Relaxed structures: SrHfF6

The crystal structure of SrHfF6 was changed from Fm-3m to R-3m or R-3. The composition was held, and the atoms and the lattice relaxed within each structure's symmetry.

SrHfF6 (Fm-3m), started as Fm-3m, relaxed in r2SCAN+D3(BJ)-ATM (our DFT code):
{"group": "Fm-3m", "cell": {"a": 8.823}, "sites": [["F", "24e", 0, 0, 0.2731], ["Hf", "4b", 0, 0, 0.5], ["Sr", "4a", 0, 0, 0]]}

SrHfF6 (Fm-3m), started as Fm-3m, relaxed in MS0 (VASP):
{"group": "Fm-3m", "cell": {"a": 8.821}, "sites": [["F", "24e", 0, 0, 0.2744], ["Hf", "4b", 0, 0, 0.5], ["Sr", "4a", 0, 0, 0]]}

SrHfF6 (Fm-3m), started as Fm-3m, relaxed in rev-vdW-DF2 (CP2K):
{"group": "Fm-3m", "cell": {"a": 8.869}, "sites": [["F", "24e", 0, 0, 0.2752], ["Hf", "4b", 0, 0, 0.5], ["Sr", "4a", 0, 0, 0]]}

SrHfF6 (R-3m), unstable to distortion according to a learned potential, relaxed in PBEsol (our DFT code):
{"group": "R-3m", "cell": {"a": 7.26, "c": 7.374}, "sites": [["F", "18h", 0.0844, 0.5422, 0.3347], ["Hf", "3b", 0, 0, 0.5], ["Sr", "3a", 0, 0, 0]]}

SrHfF6 (R-3m), unstable to distortion according to a learned potential, relaxed in r2SCAN+D3(BJ)-ATM (our DFT code):
{"group": "R-3m", "cell": {"a": 7.255, "c": 7.346}, "sites": [["F", "18h", 0.0848, 0.5424, 0.3357], ["Hf", "3b", 0, 0, 0.5], ["Sr", "3a", 0, 0, 0]]}

SrHfF6 (R-3m), unstable to distortion according to a learned potential, relaxed in MS0 (VASP):
{"group": "R-3m", "cell": {"a": 7.281, "c": 7.387}, "sites": [["F", "18h", 0.0863, 0.5431, 0.3334], ["Hf", "3b", 0, 0, 0.5], ["Sr", "3a", 0, 0, 0]]}

SrHfF6 (R-3m), unstable to distortion according to a learned potential, relaxed in rev-vdW-DF2 (CP2K):
{"group": "R-3m", "cell": {"a": 7.305, "c": 7.391}, "sites": [["F", "18h", 0.0866, 0.5433, 0.3331], ["Hf", "3b", 0, 0, 0.5], ["Sr", "3a", 0, 0, 0]]}
